Ag2SnAs2 (P-3m1)

This crystal was built from Cu2SnP2 (P-3m1) by replacing Cu by Ag, then replacing P by As.

We optimised the atoms and lattice with plane-wave r2SCAN in VASP, keeping the symmetry. We then ran the hybrid HSE06 (VASP) and RPA@r2SCAN (VASP) on the result. For comparison we relaxed it with PBEsol (VASP).

Computing times, on virtual CPUs of a shared AMD EPYC server
Method | k-points | One run
r2SCAN (VASP) | 11×11×6 | not given
r2SCAN (GPAW) | 11×11×6 | 1.8 min on 6 CPUs
PBEsol (VASP) | 11×11×6 | not given
OFR2 (VASP) | 11×11×6 | not given
HSE06 (VASP) | 10×10×6 | not given
RPA@r2SCAN (VASP) | n/a | not given
One run is the wall time to compute the 5-atom cell from scratch, at fixed geometry with those k-points, plus any analysis of its bands, orbitals and charges, which differs between methods. HSE06 (VASP) takes its exact exchange from every second k-point along each axis. The RPA's time for a cell covers about twenty starts of its program, on the primitive cell and several k-meshes, which count as one run.

The RPA's numerical error is about 5 meV per atom in a crystal with a clear gap and 15 in one without, or at times three times that, so it doesn't resolve smaller differences. HSE06 tends to make a metal's bands too wide and its moments too large, so a GGA is often nearer to measurement. The density of states is a broadened average over interpolated bands, and can be 20% or more from the value at the Fermi level itself.

The crystal is trigonal (P-3m1). Its primitive cell in extended XYZ format, in Å:
5
Lattice="4.1147 0 0 -2.0573 3.5634 0 0 0 7.3445" pbc="T T T"
As 0 2.376 5.734
As 2.057 1.188 1.61
Ag 0 2.376 2.922
Ag 2.057 1.188 4.423
Sn 0 0 0

Property | Method and value
Formation energy (eV/atom) | r2SCAN gives 0.090, PBEsol gives 0.083, RPA@r2SCAN gives 0.135
Volume per atom (Å³) | r2SCAN gives 21.54, PBEsol gives 21.02
Density of states within 0.4 eV of E_F (states/eV per atom) | r2SCAN gives 0.39, HSE06 gives 0.31, PBEsol gives 0.42

It has no band gap in r2SCAN, and the states at the Fermi level are mainly As p and Ag d. It has none in HSE06 either.

At 0 K, the machine-learned potential SevenNet-0 finds no imaginary vibration in a supercell of 20 atoms. In r2SCAN it is unstable against its elements.